Relaxed structures: CdBe7S5Se3

In CdBe7S5Se3, every Cd atom was replaced by Mg, Hg or Pb. Each began in the structure of CdBe7S5Se3, and the atoms and the lattice relaxed within its symmetry.

CdBe7S5Se3 (P3m1), relaxed in GAM (VASP):
{"group": "P3m1", "cell": {"a": 3.647, "c": 24.166}, "sites": [["Be", "1a", 0, 0, 0.257], ["Be", "1a", 0, 0, 0.6137], ["Be", "1b", "1/3", "2/3", 0.0146], ["Be", "1b", "1/3", "2/3", 0.499], ["Be", "1c", "2/3", "1/3", 0.1295], ["Be", "1c", "2/3", "1/3", 0.3721], ["Be", "1c", "2/3", "1/3", 0.7402], ["Cd", "1a", 0, 0, 0.8806], ["S", "1a", 0, 0, 0.3448], ["S", "1a", 0, 0, 0.9869], ["S", "1b", "1/3", "2/3", 0.1022], ["S", "1b", "1/3", "2/3", 0.5864], ["S", "1c", "2/3", "1/3", 0.8272], ["Se", "1a", 0, 0, 0.7073], ["Se", "1c", "2/3", "1/3", 0.2232], ["Se", "1c", "2/3", "1/3", 0.4657]]}

CdBe7S5Se3 (P3m1), relaxed in r2SCAN+SOC (our DFT code):
{"group": "P3m1", "cell": {"a": 3.59, "c": 23.869}, "sites": [["Be", "1a", 0, 0, 0.2565], ["Be", "1a", 0, 0, 0.6139], ["Be", "1b", "1/3", "2/3", 0.0144], ["Be", "1b", "1/3", "2/3", 0.4985], ["Be", "1c", "2/3", "1/3", 0.13], ["Be", "1c", "2/3", "1/3", 0.3724], ["Be", "1c", "2/3", "1/3", 0.7397], ["Cd", "1a", 0, 0, 0.8817], ["S", "1a", 0, 0, 0.3447], ["S", "1a", 0, 0, 0.9866], ["S", "1b", "1/3", "2/3", 0.1024], ["S", "1b", "1/3", "2/3", 0.5863], ["S", "1c", "2/3", "1/3", 0.827], ["Se", "1a", 0, 0, 0.7072], ["Se", "1c", "2/3", "1/3", 0.2233], ["Se", "1c", "2/3", "1/3", 0.4656]]}

CdBe7S5Se3 (P3m1), relaxed in r2SCAN0+SOC (our DFT code):
{"group": "P3m1", "cell": {"a": 3.58, "c": 23.791}, "sites": [["Be", "1a", 0, 0, 0.2565], ["Be", "1a", 0, 0, 0.6139], ["Be", "1b", "1/3", "2/3", 0.0144], ["Be", "1b", "1/3", "2/3", 0.4985], ["Be", "1c", "2/3", "1/3", 0.1301], ["Be", "1c", "2/3", "1/3", 0.3725], ["Be", "1c", "2/3", "1/3", 0.7397], ["Cd", "1a", 0, 0, 0.8815], ["S", "1a", 0, 0, 0.3447], ["S", "1a", 0, 0, 0.9865], ["S", "1b", "1/3", "2/3", 0.1024], ["S", "1b", "1/3", "2/3", 0.5863], ["S", "1c", "2/3", "1/3", 0.8272], ["Se", "1a", 0, 0, 0.7072], ["Se", "1c", "2/3", "1/3", 0.2233], ["Se", "1c", "2/3", "1/3", 0.4657]]}

CdBe7S5Se3 (P3m1), relaxed in HSE06 (our DFT code):
{"group": "P3m1", "cell": {"a": 3.581, "c": 23.804}, "sites": [["Be", "1a", 0, 0, 0.2566], ["Be", "1a", 0, 0, 0.6137], ["Be", "1b", "1/3", "2/3", 0.0146], ["Be", "1b", "1/3", "2/3", 0.4984], ["Be", "1c", "2/3", "1/3", 0.1302], ["Be", "1c", "2/3", "1/3", 0.3723], ["Be", "1c", "2/3", "1/3", 0.7395], ["Cd", "1a", 0, 0, 0.8816], ["S", "1a", 0, 0, 0.3448], ["S", "1a", 0, 0, 0.9869], ["S", "1b", "1/3", "2/3", 0.1027], ["S", "1b", "1/3", "2/3", 0.5862], ["S", "1c", "2/3", "1/3", 0.8268], ["Se", "1a", 0, 0, 0.707], ["Se", "1c", "2/3", "1/3", 0.2235], ["Se", "1c", "2/3", "1/3", 0.4656]]}

MgBe7S5Se3 (P3m1), relaxed in PBEsol (our DFT code):
{"group": "P3m1", "cell": {"a": 3.558, "c": 23.521}, "sites": [["Be", "1a", 0, 0, 0.2555], ["Be", "1a", 0, 0, 0.6159], ["Be", "1b", "1/3", "2/3", 0.0112], ["Be", "1b", "1/3", "2/3", 0.4997], ["Be", "1c", "2/3", "1/3", 0.1276], ["Be", "1c", "2/3", "1/3", 0.3722], ["Be", "1c", "2/3", "1/3", 0.7433], ["Mg", "1a", 0, 0, 0.8786], ["S", "1a", 0, 0, 0.3446], ["S", "1a", 0, 0, 0.9829], ["S", "1b", "1/3", "2/3", 0.1001], ["S", "1b", "1/3", "2/3", 0.5884], ["S", "1c", "2/3", "1/3", 0.8318], ["Se", "1a", 0, 0, 0.7102], ["Se", "1c", "2/3", "1/3", 0.222], ["Se", "1c", "2/3", "1/3", 0.4664]]}

MgBe7S5Se3 (P3m1), relaxed in GAM (VASP):
{"group": "P3m1", "cell": {"a": 3.629, "c": 23.871}, "sites": [["Be", "1a", 0, 0, 0.255], ["Be", "1a", 0, 0, 0.617], ["Be", "1b", "1/3", "2/3", 0.0095], ["Be", "1b", "1/3", "2/3", 0.5007], ["Be", "1c", "2/3", "1/3", 0.1258], ["Be", "1c", "2/3", "1/3", 0.3718], ["Be", "1c", "2/3", "1/3", 0.746], ["Mg", "1a", 0, 0, 0.8777], ["S", "1a", 0, 0, 0.3442], ["S", "1a", 0, 0, 0.9808], ["S", "1b", "1/3", "2/3", 0.0983], ["S", "1b", "1/3", "2/3", 0.5894], ["S", "1c", "2/3", "1/3", 0.8346], ["Se", "1a", 0, 0, 0.7121], ["Se", "1c", "2/3", "1/3", 0.2208], ["Se", "1c", "2/3", "1/3", 0.4668]]}

MgBe7S5Se3 (P3m1), relaxed in r2SCAN+SOC (our DFT code):
{"group": "P3m1", "cell": {"a": 3.582, "c": 23.638}, "sites": [["Be", "1a", 0, 0, 0.2553], ["Be", "1a", 0, 0, 0.6164], ["Be", "1b", "1/3", "2/3", 0.0106], ["Be", "1b", "1/3", "2/3", 0.4999], ["Be", "1c", "2/3", "1/3", 0.1274], ["Be", "1c", "2/3", "1/3", 0.3724], ["Be", "1c", "2/3", "1/3", 0.744], ["Mg", "1a", 0, 0, 0.8781], ["S", "1a", 0, 0, 0.3445], ["S", "1a", 0, 0, 0.982], ["S", "1b", "1/3", "2/3", 0.0996], ["S", "1b", "1/3", "2/3", 0.5886], ["S", "1c", "2/3", "1/3", 0.8326], ["Se", "1a", 0, 0, 0.7108], ["Se", "1c", "2/3", "1/3", 0.2217], ["Se", "1c", "2/3", "1/3", 0.4667]]}

MgBe7S5Se3 (P3m1), relaxed in r2SCAN0+SOC (our DFT code):
{"group": "P3m1", "cell": {"a": 3.57, "c": 23.567}, "sites": [["Be", "1a", 0, 0, 0.2553], ["Be", "1a", 0, 0, 0.6164], ["Be", "1b", "1/3", "2/3", 0.0107], ["Be", "1b", "1/3", "2/3", 0.4998], ["Be", "1c", "2/3", "1/3", 0.1274], ["Be", "1c", "2/3", "1/3", 0.3724], ["Be", "1c", "2/3", "1/3", 0.7439], ["Mg", "1a", 0, 0, 0.8781], ["S", "1a", 0, 0, 0.3445], ["S", "1a", 0, 0, 0.982], ["S", "1b", "1/3", "2/3", 0.0996], ["S", "1b", "1/3", "2/3", 0.5886], ["S", "1c", "2/3", "1/3", 0.8326], ["Se", "1a", 0, 0, 0.7108], ["Se", "1c", "2/3", "1/3", 0.2217], ["Se", "1c", "2/3", "1/3", 0.4667]]}

MgBe7S5Se3 (P3m1), relaxed in HSE06 (our DFT code):
{"group": "P3m1", "cell": {"a": 3.571, "c": 23.58}, "sites": [["Be", "1a", 0, 0, 0.2554], ["Be", "1a", 0, 0, 0.6162], ["Be", "1b", "1/3", "2/3", 0.0109], ["Be", "1b", "1/3", "2/3", 0.4998], ["Be", "1c", "2/3", "1/3", 0.1275], ["Be", "1c", "2/3", "1/3", 0.3723], ["Be", "1c", "2/3", "1/3", 0.7437], ["Mg", "1a", 0, 0, 0.8782], ["S", "1a", 0, 0, 0.3445], ["S", "1a", 0, 0, 0.9824], ["S", "1b", "1/3", "2/3", 0.0998], ["S", "1b", "1/3", "2/3", 0.5885], ["S", "1c", "2/3", "1/3", 0.8323], ["Se", "1a", 0, 0, 0.7106], ["Se", "1c", "2/3", "1/3", 0.2219], ["Se", "1c", "2/3", "1/3", 0.4666]]}

HgBe7S5Se3 (P3m1), relaxed in PBEsol (our DFT code):
{"group": "P3m1", "cell": {"a": 3.563, "c": 23.765}, "sites": [["Be", "1a", 0, 0, 0.2567], ["Be", "1a", 0, 0, 0.6131], ["Be", "1b", "1/3", "2/3", 0.0147], ["Be", "1b", "1/3", "2/3", 0.4982], ["Be", "1c", "2/3", "1/3", 0.1302], ["Be", "1c", "2/3", "1/3", 0.3721], ["Be", "1c", "2/3", "1/3", 0.7389], ["Hg", "1a", 0, 0, 0.8846], ["S", "1a", 0, 0, 0.3447], ["S", "1a", 0, 0, 0.9879], ["S", "1b", "1/3", "2/3", 0.1028], ["S", "1b", "1/3", "2/3", 0.5857], ["S", "1c", "2/3", "1/3", 0.8258], ["Se", "1a", 0, 0, 0.7063], ["Se", "1c", "2/3", "1/3", 0.2234], ["Se", "1c", "2/3", "1/3", 0.4652]]}

HgBe7S5Se3 (P3m1), relaxed in GAM (VASP):
{"group": "P3m1", "cell": {"a": 3.647, "c": 24.241}, "sites": [["Be", "1a", 0, 0, 0.2572], ["Be", "1a", 0, 0, 0.6129], ["Be", "1b", "1/3", "2/3", 0.0155], ["Be", "1b", "1/3", "2/3", 0.4986], ["Be", "1c", "2/3", "1/3", 0.1302], ["Be", "1c", "2/3", "1/3", 0.372], ["Be", "1c", "2/3", "1/3", 0.739], ["Hg", "1a", 0, 0, 0.8831], ["S", "1a", 0, 0, 0.3447], ["S", "1a", 0, 0, 0.9883], ["S", "1b", "1/3", "2/3", 0.1029], ["S", "1b", "1/3", "2/3", 0.5856], ["S", "1c", "2/3", "1/3", 0.8255], ["Se", "1a", 0, 0, 0.7061], ["Se", "1c", "2/3", "1/3", 0.2235], ["Se", "1c", "2/3", "1/3", 0.4652]]}

HgBe7S5Se3 (P3m1), relaxed in r2SCAN+SOC (our DFT code):
{"group": "P3m1", "cell": {"a": 3.587, "c": 23.911}, "sites": [["Be", "1a", 0, 0, 0.2566], ["Be", "1a", 0, 0, 0.6134], ["Be", "1b", "1/3", "2/3", 0.0147], ["Be", "1b", "1/3", "2/3", 0.4982], ["Be", "1c", "2/3", "1/3", 0.1303], ["Be", "1c", "2/3", "1/3", 0.3724], ["Be", "1c", "2/3", "1/3", 0.739], ["Hg", "1a", 0, 0, 0.8844], ["S", "1a", 0, 0, 0.3445], ["S", "1a", 0, 0, 0.9875], ["S", "1b", "1/3", "2/3", 0.1026], ["S", "1b", "1/3", "2/3", 0.5857], ["S", "1c", "2/3", "1/3", 0.826], ["Se", "1a", 0, 0, 0.7065], ["Se", "1c", "2/3", "1/3", 0.2233], ["Se", "1c", "2/3", "1/3", 0.4653]]}

HgBe7S5Se3 (P3m1), relaxed in r2SCAN0+SOC (our DFT code):
{"group": "P3m1", "cell": {"a": 3.576, "c": 23.813}, "sites": [["Be", "1a", 0, 0, 0.2565], ["Be", "1a", 0, 0, 0.6137], ["Be", "1b", "1/3", "2/3", 0.0144], ["Be", "1b", "1/3", "2/3", 0.4983], ["Be", "1c", "2/3", "1/3", 0.1302], ["Be", "1c", "2/3", "1/3", 0.3724], ["Be", "1c", "2/3", "1/3", 0.7393], ["Hg", "1a", 0, 0, 0.884], ["S", "1a", 0, 0, 0.3445], ["S", "1a", 0, 0, 0.987], ["S", "1b", "1/3", "2/3", 0.1024], ["S", "1b", "1/3", "2/3", 0.5859], ["S", "1c", "2/3", "1/3", 0.8265], ["Se", "1a", 0, 0, 0.7068], ["Se", "1c", "2/3", "1/3", 0.2232], ["Se", "1c", "2/3", "1/3", 0.4654]]}

HgBe7S5Se3 (P3m1), relaxed in HSE06 (our DFT code):
{"group": "P3m1", "cell": {"a": 3.579, "c": 23.845}, "sites": [["Be", "1a", 0, 0, 0.2567], ["Be", "1a", 0, 0, 0.6132], ["Be", "1b", "1/3", "2/3", 0.015], ["Be", "1b", "1/3", "2/3", 0.4981], ["Be", "1c", "2/3", "1/3", 0.1305], ["Be", "1c", "2/3", "1/3", 0.3723], ["Be", "1c", "2/3", "1/3", 0.7387], ["Hg", "1a", 0, 0, 0.884], ["S", "1a", 0, 0, 0.3446], ["S", "1a", 0, 0, 0.9878], ["S", "1b", "1/3", "2/3", 0.1029], ["S", "1b", "1/3", "2/3", 0.5856], ["S", "1c", "2/3", "1/3", 0.8258], ["Se", "1a", 0, 0, 0.7063], ["Se", "1c", "2/3", "1/3", 0.2235], ["Se", "1c", "2/3", "1/3", 0.4653]]}

PbBe7S5Se3 (P3m1), unstable to distortion according to a learned potential, relaxed in PBEsol (our DFT code):
{"group": "P3m1", "cell": {"a": 3.546, "c": 24.764}, "sites": [["Be", "1a", 0, 0, 0.262], ["Be", "1a", 0, 0, 0.6047], ["Be", "1b", "1/3", "2/3", 0.0283], ["Be", "1b", "1/3", "2/3", 0.4944], ["Be", "1c", "2/3", "1/3", 0.1392], ["Be", "1c", "2/3", "1/3", 0.3727], ["Be", "1c", "2/3", "1/3", 0.7258], ["Pb", "1a", 0, 0, 0.8803], ["S", "1a", 0, 0, 0.0027], ["S", "1a", 0, 0, 0.3474], ["S", "1b", "1/3", "2/3", 0.1143], ["S", "1b", "1/3", "2/3", 0.5794], ["S", "1c", "2/3", "1/3", 0.8102], ["Se", "1a", 0, 0, 0.6954], ["Se", "1c", "2/3", "1/3", 0.2302], ["Se", "1c", "2/3", "1/3", 0.4632]]}

PbBe7S5Se3 (P3m1), unstable to distortion according to a learned potential, relaxed in GAM (VASP):
{"group": "P3m1", "cell": {"a": 3.629, "c": 25.268}, "sites": [["Be", "1a", 0, 0, 0.262], ["Be", "1a", 0, 0, 0.6044], ["Be", "1b", "1/3", "2/3", 0.0284], ["Be", "1b", "1/3", "2/3", 0.4945], ["Be", "1c", "2/3", "1/3", 0.1386], ["Be", "1c", "2/3", "1/3", 0.3721], ["Be", "1c", "2/3", "1/3", 0.7263], ["Pb", "1a", 0, 0, 0.879], ["S", "1a", 0, 0, 0.0031], ["S", "1a", 0, 0, 0.3475], ["S", "1b", "1/3", "2/3", 0.1143], ["S", "1b", "1/3", "2/3", 0.5797], ["S", "1c", "2/3", "1/3", 0.8108], ["Se", "1a", 0, 0, 0.6959], ["Se", "1c", "2/3", "1/3", 0.2303], ["Se", "1c", "2/3", "1/3", 0.4634]]}

PbBe7S5Se3 (P3m1), unstable to distortion according to a learned potential, relaxed in r2SCAN+SOC (our DFT code):
{"group": "P3m1", "cell": {"a": 3.571, "c": 24.961}, "sites": [["Be", "1a", 0, 0, 0.262], ["Be", "1a", 0, 0, 0.6047], ["Be", "1b", "1/3", "2/3", 0.0286], ["Be", "1b", "1/3", "2/3", 0.4942], ["Be", "1c", "2/3", "1/3", 0.1394], ["Be", "1c", "2/3", "1/3", 0.3729], ["Be", "1c", "2/3", "1/3", 0.7255], ["Pb", "1a", 0, 0, 0.8792], ["S", "1a", 0, 0, 0.003], ["S", "1a", 0, 0, 0.3475], ["S", "1b", "1/3", "2/3", 0.1146], ["S", "1b", "1/3", "2/3", 0.5793], ["S", "1c", "2/3", "1/3", 0.81], ["Se", "1a", 0, 0, 0.6954], ["Se", "1c", "2/3", "1/3", 0.2306], ["Se", "1c", "2/3", "1/3", 0.4634]]}

PbBe7S5Se3 (P3m1), unstable to distortion according to a learned potential, relaxed in r2SCAN0+SOC (our DFT code):
{"group": "P3m1", "cell": {"a": 3.562, "c": 24.854}, "sites": [["Be", "1a", 0, 0, 0.2614], ["Be", "1a", 0, 0, 0.6046], ["Be", "1b", "1/3", "2/3", 0.0288], ["Be", "1b", "1/3", "2/3", 0.494], ["Be", "1c", "2/3", "1/3", 0.1396], ["Be", "1c", "2/3", "1/3", 0.3725], ["Be", "1c", "2/3", "1/3", 0.7256], ["Pb", "1a", 0, 0, 0.8792], ["S", "1a", 0, 0, 0.0027], ["S", "1a", 0, 0, 0.3474], ["S", "1b", "1/3", "2/3", 0.1146], ["S", "1b", "1/3", "2/3", 0.5795], ["S", "1c", "2/3", "1/3", 0.8108], ["Se", "1a", 0, 0, 0.6958], ["Se", "1c", "2/3", "1/3", 0.2306], ["Se", "1c", "2/3", "1/3", 0.4635]]}

PbBe7S5Se3 (P3m1), unstable to distortion according to a learned potential, relaxed in HSE06 (our DFT code):
{"group": "P3m1", "cell": {"a": 3.565, "c": 24.842}, "sites": [["Be", "1a", 0, 0, 0.2615], ["Be", "1a", 0, 0, 0.6045], ["Be", "1b", "1/3", "2/3", 0.0289], ["Be", "1b", "1/3", "2/3", 0.494], ["Be", "1c", "2/3", "1/3", 0.1396], ["Be", "1c", "2/3", "1/3", 0.3724], ["Be", "1c", "2/3", "1/3", 0.7256], ["Pb", "1a", 0, 0, 0.8795], ["S", "1a", 0, 0, 0.0028], ["S", "1a", 0, 0, 0.3474], ["S", "1b", "1/3", "2/3", 0.1146], ["S", "1b", "1/3", "2/3", 0.5795], ["S", "1c", "2/3", "1/3", 0.8106], ["Se", "1a", 0, 0, 0.6956], ["Se", "1c", "2/3", "1/3", 0.2306], ["Se", "1c", "2/3", "1/3", 0.4634]]}
